Relaxed structures: K2TlBr3

Films of K2TlBr3 were cut with (001), (010) or (100) faces. Each has the bulk's composition, and bare surfaces. Indices refer to the conventional cell of the ordered crystal (Immm). On the cubic axes of the simpler crystal in which K and Tl aren't told apart, (001) is of the type {110}, (010) is of the type {100} and (100) is of the type {110}. The in-plane lattice was held at the bulk's, and all atoms relaxed.

The (010) surface of K2TlBr3 (Immm), 9.8 Å film, relaxed in HSE06 (VASP):
18
Lattice="14.2337 0 0 0 4.7351 0 0 0 19.5462" pbc="T T F"
Br 0 0 6.391
Br 4.71 0 6.487
Br 9.523 0 6.487
K 2.357 2.368 6.492
Tl 7.117 2.368 6.492
K 11.877 2.368 6.492
Tl 0 0 9.773
K 4.735 0 9.773
K 9.499 0 9.773
Br 2.405 2.368 9.773
Br 7.117 2.368 9.773
Br 11.829 2.368 9.773
Br 4.71 0 13.059
Br 9.523 0 13.059
K 2.357 2.368 13.054
Tl 7.117 2.368 13.054
K 11.877 2.368 13.054
Br 0 0 13.155

The (010) surface of K2TlBr3 (Immm), 9.8 Å film, relaxed in PBEsol (GPAW):
18
Lattice="13.9145 0 0 0 4.6274 0 0 0 19.5462" pbc="T T F"
Br 0 0 6.473
Br 4.627 0 6.553
Br 9.288 0 6.553
K 2.31 2.314 6.553
Tl 6.957 2.314 6.587
K 11.605 2.314 6.553
Tl 0 0 9.773
K 4.625 0 9.773
K 9.289 0 9.773
Br 2.334 2.314 9.773
Br 6.957 2.314 9.773
Br 11.58 2.314 9.773
Br 4.627 0 12.993
Br 9.288 0 12.993
K 2.31 2.314 12.994
Tl 6.957 2.314 12.959
K 11.605 2.314 12.994
Br 0 0 13.073

The (010) surface of K2TlBr3 (Immm), 9.8 Å film, relaxed in r2SCAN (VASP):
18
Lattice="14.114 0 0 0 4.6826 0 0 0 19.5462" pbc="T T F"
Br 0 0 6.422
Br 4.67 0 6.522
Br 9.444 0 6.522
K 2.337 2.341 6.515
Tl 7.057 2.341 6.514
K 11.777 2.341 6.515
Tl 0 0 9.773
K 4.7 0 9.773
K 9.414 0 9.773
Br 2.39 2.341 9.773
Br 7.057 2.341 9.773
Br 11.724 2.341 9.773
Br 4.67 0 13.024
Br 9.444 0 13.024
K 2.337 2.341 13.031
Tl 7.057 2.341 13.032
K 11.777 2.341 13.031
Br 0 0 13.125

The (100) surface of K2TlBr3 (Immm), 9.3 Å film, relaxed in HSE06 (VASP):
24
Lattice="14.2337 0 0 0 6.69 0 0 0 19.9537" pbc="T T F"
Br 2.381 0 6.435
Br 11.853 0 6.435
K 2.418 3.345 6.51
K 11.815 3.345 6.51
Br 7.117 0 6.63
Tl 7.117 3.345 6.644
Tl 0 0 8.523
Br 0 3.345 8.645
Br 4.738 3.345 8.722
Br 9.496 3.345 8.722
K 4.739 0 8.758
K 9.495 0 8.758
Br 2.379 0 11.232
Br 11.855 0 11.232
K 2.378 3.345 11.196
K 11.856 3.345 11.196
Br 7.117 0 11.309
Tl 7.117 3.345 11.431
Tl 0 0 13.31
Br 0 3.345 13.323
K 4.699 0 13.443
K 9.535 0 13.443
Br 4.736 3.345 13.519
Br 9.498 3.345 13.519

The (100) surface of K2TlBr3 (Immm), 9.3 Å film, relaxed in PBEsol (GPAW):
24
Lattice="13.9145 0 0 0 6.5351 0 0 0 19.9537" pbc="T T F"
Br 2.321 0 6.515
Br 11.594 0 6.515
K 2.375 3.268 6.561
K 11.54 3.268 6.561
Br 6.957 0 6.665
Tl 6.957 3.268 6.724
Tl 0 0 8.58
Br 0 3.268 8.681
K 4.643 0 8.795
K 9.271 0 8.795
Br 4.65 3.268 8.766
Br 9.264 3.268 8.766
Br 2.307 0 11.188
Br 11.608 0 11.188
K 2.314 3.268 11.159
K 11.601 3.268 11.159
Br 6.957 0 11.272
Tl 6.957 3.268 11.374
Tl 0 0 13.23
Br 0 3.268 13.288
K 4.582 0 13.393
K 9.332 0 13.393
Br 4.637 3.268 13.439
Br 9.278 3.268 13.439

The (100) surface of K2TlBr3 (Immm), 9.3 Å film, relaxed in r2SCAN (VASP):
24
Lattice="14.114 0 0 0 6.6291 0 0 0 19.9537" pbc="T T F"
Br 2.371 0 6.486
Br 11.743 0 6.486
K 2.403 3.315 6.514
K 11.711 3.315 6.514
Br 7.057 0 6.663
Tl 7.057 3.315 6.661
Tl 0 0 8.589
Br 0 3.315 8.669
Br 4.704 3.315 8.745
Br 9.41 3.315 8.745
K 4.705 0 8.8
K 9.409 0 8.8
Br 2.353 0 11.209
Br 11.761 0 11.209
K 2.352 3.315 11.153
K 11.762 3.315 11.153
Br 7.057 0 11.284
Tl 7.057 3.315 11.365
Tl 0 0 13.293
Br 0 3.315 13.291
K 4.654 0 13.44
K 9.46 0 13.44
Br 4.686 3.315 13.468
Br 9.428 3.315 13.468
